Relaxed structures: FeCoNi2

Films of FeCoNi2 with (110) faces were cut to different thicknesses. Each has the bulk's composition, and bare surfaces. The in-plane lattice was held at the bulk's, and all atoms relaxed.

The (110) surface of FeCoNi2 (P4mm), 3.5 Å film, spin-polarized, relaxed in PBEsol (VASP):
8
Lattice="7.0458 0 0 0 3.4676 0 0 0 14.7338" pbc="T T F"
Fe 5.286 0 6.464
Ni 1.765 0 6.568
Ni 3.54 1.734 6.575
Co 7.023 1.734 6.613
Co 7.023 0 8.121
Ni 3.54 0 8.159
Ni 1.765 1.734 8.166
Fe 5.286 1.734 8.269

The (110) surface of FeCoNi2 (P4mm), 5.2 Å film, spin-polarized, relaxed in PBEsol (VASP):
12
Lattice="7.0458 0 0 0 3.4676 0 0 0 16.4676" pbc="T T F"
Ni 1.755 0 6.546
Fe 5.301 0 6.481
Ni 3.516 1.734 6.555
Co 7.032 1.734 6.587
Co 0.047 0 8.234
Ni 3.531 0 8.234
Ni 1.749 1.734 8.234
Fe 5.262 1.734 8.234
Ni 1.755 0 9.922
Ni 3.516 1.734 9.913
Co 7.032 1.734 9.881
Fe 5.301 0 9.987

The (110) surface of FeCoNi2 (P4mm), 6.9 Å film, spin-polarized, relaxed in PBEsol (VASP):
16
Lattice="7.0458 0 0 0 3.4676 0 0 0 18.2014" pbc="T T F"
Ni 1.752 0 6.545
Fe 5.289 0 6.463
Ni 3.509 1.734 6.559
Co 7.034 1.734 6.618
Co 0.042 0 8.214
Ni 3.532 0 8.214
Ni 1.757 1.734 8.231
Fe 5.268 1.734 8.226
Ni 1.757 0 9.971
Fe 5.268 0 9.975
Co 0.042 1.734 9.988
Ni 3.532 1.734 9.987
Ni 3.509 0 11.642
Co 7.034 0 11.583
Ni 1.752 1.734 11.656
Fe 5.289 1.734 11.738
